Relaxed structures: Zn3TeS2

Biaxial strain was applied to Zn3TeS2 in the (001) plane. Positive strain is tensile. Indices refer to the conventional cell of the ordered crystal (I212121). The atoms and the rest of the lattice relaxed, so that the only stress is the imposed one.

Zn3TeS2 (I212121), relaxed in LDA (SIESTA):
{"group": "I2_12_12_1", "cell": {"a": 3.926, "b": 6.624, "c": 17.87}, "sites": [["S", "4b", 0.25, 0.4828, 0], ["S", "4c", 0, 0.25, 0.1637], ["Te", "4c", 0, 0.25, 0.6643], ["Zn", "4a", 0.1478, 0.5, 0.25], ["Zn", "4c", 0, 0.25, 0.4333], ["Zn", "4c", 0, 0.25, 0.9118]]}

Zn3TeS2 (I212121), +1% biaxial strain in the (001) plane, relaxed in r2SCAN (our DFT code):
{"group": "I2_12_12_1", "cell": {"a": 4.041, "b": 6.79, "c": 17.934}, "sites": [["S", "4b", 0.25, 0.0141, 0], ["S", "4c", 0, 0.25, 0.835], ["Te", "4c", 0, 0.25, 0.337], ["Zn", "4a", 0.1777, 0, 0.75], ["Zn", "4c", 0, 0.25, 0.0877], ["Zn", "4c", 0, 0.25, 0.5682]]}

Zn3TeS2 (I212121), +1% biaxial strain in the (001) plane, relaxed in PBEsol (our DFT code):
{"group": "I2_12_12_1", "cell": {"a": 4.01, "b": 6.737, "c": 17.689}, "sites": [["S", "4b", 0.25, 0.0155, 0], ["S", "4c", 0, 0.25, 0.8351], ["Te", "4c", 0, 0.25, 0.3371], ["Zn", "4a", 0.1722, 0, 0.75], ["Zn", "4c", 0, 0.25, 0.0881], ["Zn", "4c", 0, 0.25, 0.5673]]}

Zn3TeS2 (I212121), +1% biaxial strain in the (001) plane, relaxed in LDA (SIESTA):
{"group": "I2_12_12_1", "cell": {"a": 3.966, "b": 6.691, "c": 17.72}, "sites": [["S", "4b", 0.25, 0.0167, 0], ["S", "4c", 0, 0.25, 0.8362], ["Te", "4c", 0, 0.25, 0.3358], ["Zn", "4a", 0.1516, 0, 0.75], ["Zn", "4c", 0, 0.25, 0.0881], ["Zn", "4c", 0, 0.25, 0.5667]]}

Zn3TeS2 (I212121), +2% biaxial strain in the (001) plane, relaxed in r2SCAN (our DFT code):
{"group": "I2_12_12_1", "cell": {"a": 4.081, "b": 6.858, "c": 17.796}, "sites": [["S", "4b", 0.25, 0.0137, 0.5], ["S", "4c", 0, 0.25, 0.335], ["Te", "4c", 0, 0.25, 0.837], ["Zn", "4a", 0.1793, 0, 0.25], ["Zn", "4c", 0, 0.25, 0.0683], ["Zn", "4c", 0, 0.25, 0.5876]]}

Zn3TeS2 (I212121), +2% biaxial strain in the (001) plane, relaxed in PBEsol (our DFT code):
{"group": "I2_12_12_1", "cell": {"a": 4.05, "b": 6.803, "c": 17.538}, "sites": [["S", "4b", 0.25, 0.015, 0], ["S", "4c", 0, 0.25, 0.8351], ["Te", "4c", 0, 0.25, 0.3371], ["Zn", "4a", 0.1741, 0, 0.75], ["Zn", "4c", 0, 0.25, 0.0879], ["Zn", "4c", 0, 0.25, 0.5674]]}

Zn3TeS2 (I212121), +2% biaxial strain in the (001) plane, relaxed in LDA (SIESTA):
{"group": "I2_12_12_1", "cell": {"a": 4.005, "b": 6.757, "c": 17.57}, "sites": [["S", "4b", 0.25, 0.0163, 0.5], ["S", "4c", 0, 0.25, 0.336], ["Te", "4c", 0, 0.25, 0.836], ["Zn", "4a", 0.1553, 0, 0.25], ["Zn", "4c", 0, 0.25, 0.0666], ["Zn", "4c", 0, 0.25, 0.588]]}

Zn3TeS2 (I212121), +3% biaxial strain in the (001) plane, relaxed in r2SCAN (our DFT code):
{"group": "I2_12_12_1", "cell": {"a": 4.121, "b": 6.925, "c": 17.658}, "sites": [["S", "4b", 0.25, 0.0133, 0], ["S", "4c", 0, 0.25, 0.8349], ["Te", "4c", 0, 0.25, 0.3371], ["Zn", "4a", 0.1808, 0, 0.75], ["Zn", "4c", 0, 0.25, 0.0873], ["Zn", "4c", 0, 0.25, 0.5684]]}

Zn3TeS2 (I212121), +3% biaxial strain in the (001) plane, relaxed in PBEsol (our DFT code):
{"group": "I2_12_12_1", "cell": {"a": 4.09, "b": 6.87, "c": 17.387}, "sites": [["S", "4b", 0.25, 0.4854, 0], ["S", "4c", 0, 0.25, 0.165], ["Te", "4c", 0, 0.25, 0.6629], ["Zn", "4a", 0.1759, 0.5, 0.25], ["Zn", "4c", 0, 0.25, 0.4325], ["Zn", "4c", 0, 0.25, 0.9123]]}

Zn3TeS2 (I212121), +3% biaxial strain in the (001) plane, relaxed in LDA (SIESTA):
{"group": "I2_12_12_1", "cell": {"a": 4.044, "b": 6.823, "c": 17.418}, "sites": [["S", "4b", 0.25, 0.0159, 0], ["S", "4c", 0, 0.25, 0.8359], ["Te", "4c", 0, 0.25, 0.3361], ["Zn", "4a", 0.1582, 0, 0.75], ["Zn", "4c", 0, 0.25, 0.0879], ["Zn", "4c", 0, 0.25, 0.5666]]}

Zn3TeS2 (I212121), +3% biaxial strain in the (001) plane, other dimensions held, relaxed in r2SCAN (our DFT code):
{"group": "I2_12_12_1", "cell": {"a": 4.121, "b": 6.925, "c": 18.074}, "sites": [["S", "4b", 0.25, 0.0128, 0], ["S", "4c", 0, 0.25, 0.8345], ["Te", "4c", 0, 0.25, 0.3373], ["Zn", "4a", 0.1833, 0, 0.75], ["Zn", "4c", 0, 0.25, 0.0875], ["Zn", "4c", 0, 0.25, 0.5685]]}

Zn3TeS2 (I212121), +3% biaxial strain in the (001) plane, other dimensions held, relaxed in PBEsol (our DFT code):
{"group": "I2_12_12_1", "cell": {"a": 4.09, "b": 6.87, "c": 17.841}, "sites": [["S", "4b", 0.25, 0.0141, 0], ["S", "4c", 0, 0.25, 0.8345], ["Te", "4c", 0, 0.25, 0.3375], ["Zn", "4a", 0.1787, 0, 0.75], ["Zn", "4c", 0, 0.25, 0.088], ["Zn", "4c", 0, 0.25, 0.5676]]}

Zn3TeS2 (I212121), +3% biaxial strain in the (001) plane, other dimensions held, relaxed in LDA (SIESTA):
{"group": "I2_12_12_1", "cell": {"a": 4.044, "b": 6.823, "c": 17.87}, "sites": [["S", "4b", 0.25, 0.0157, 0], ["S", "4c", 0, 0.25, 0.8354], ["Te", "4c", 0, 0.25, 0.3367], ["Zn", "4a", 0.1633, 0, 0.75], ["Zn", "4c", 0, 0.25, 0.088], ["Zn", "4c", 0, 0.25, 0.5668]]}
